Hf2WCo3AlGe2 (Pm)

Hf2WCo3AlGe2 was built from Ti2WCo3Ge3 (Amm2; itself made from TiCoGe by substitution) by replacing 33.3% of the Ge by Al in an ordered pattern, then replacing Ti by Hf.

The DFT code relaxed the cell in PBEsol, with the DFT code's soft PAW datasets, plane waves to 420 eV, Gaussian smearing of 0.1 eV. That geometry also served for the hybrid HSE03. A copy was also relaxed with the machine-learned potential PET-OMat-S.

Computing times, on virtual CPUs of a shared Intel Xeon server
Method | k-points | One run
PBEsol | 9×6×6 | 2.4 min on 2 CPUs
r2SCAN | 9×6×6 | 3.9 min on 1 CPU
HSE06 | 9×6×6 | 4.1 min on 8 CPUs
HSE03 | 9×6×6 | 3.5 min on 8 CPUs
PET-OMat-S | n/a | under 1 s on 1 CPU
One run is the wall time to compute the 9-atom cell from scratch, at fixed geometry with those k-points, plus any analysis of its bands, orbitals and charges, which differs between methods.

A machine-learned potential finds that this structure, once disturbed, distorts and gains at least 6 meV per atom. The properties listed below are for a state with no moment on Co. HSE03 tends to make a metal's bands too wide and its moments too large, so a GGA is often nearer to measurement. HSE03 is the screened hybrid HSE with about the range that was first printed for it, which is shorter than HSE06's. The density of states is a broadened average over interpolated bands, and can be 20% or more from the value at the Fermi level itself.

data_Hf2WCo3AlGe2
_symmetry_space_group_name_H-M 'Pm'
_symmetry_Int_Tables_number 6
_cell_length_a 6.156
_cell_length_b 3.789
_cell_length_c 6.17
_cell_angle_alpha 90
_cell_angle_beta 117.46
_cell_angle_gamma 90
loop_
_atom_site_label
_atom_site_fract_x
_atom_site_fract_y
_atom_site_fract_z
Hf1 0.5737 0.5 0.9867
Hf2 0.9862 0.5 0.5749
Co1 0.2416 0 0.9941
Co2 0.7719 0 0.7705
Co3 0.9912 0 0.2397
Al1 0.3314 0 0.6501
Ge1 0.6509 0 0.3316
Ge2 0.0283 0.5 0.0287
W1 0.4249 0.5 0.4237

Method | Formation energy (eV/atom) | Volume per atom (Å³) | Bulk modulus (GPa) | Density of states at E_F (states/eV per atom)
PBEsol | −0.407 | 14.19 | n/a | 0.61
HSE03 | n/a | n/a | n/a | 0.27
PET-OMat-S | −0.350 | 14.68 | 174 | n/a

It has no band gap in PBEsol. It has none in HSE03 either.

At 0 K, PET-OMat-S finds it unstable, with imaginary vibration in a supercell of 72 atoms (down to 38i cm⁻¹).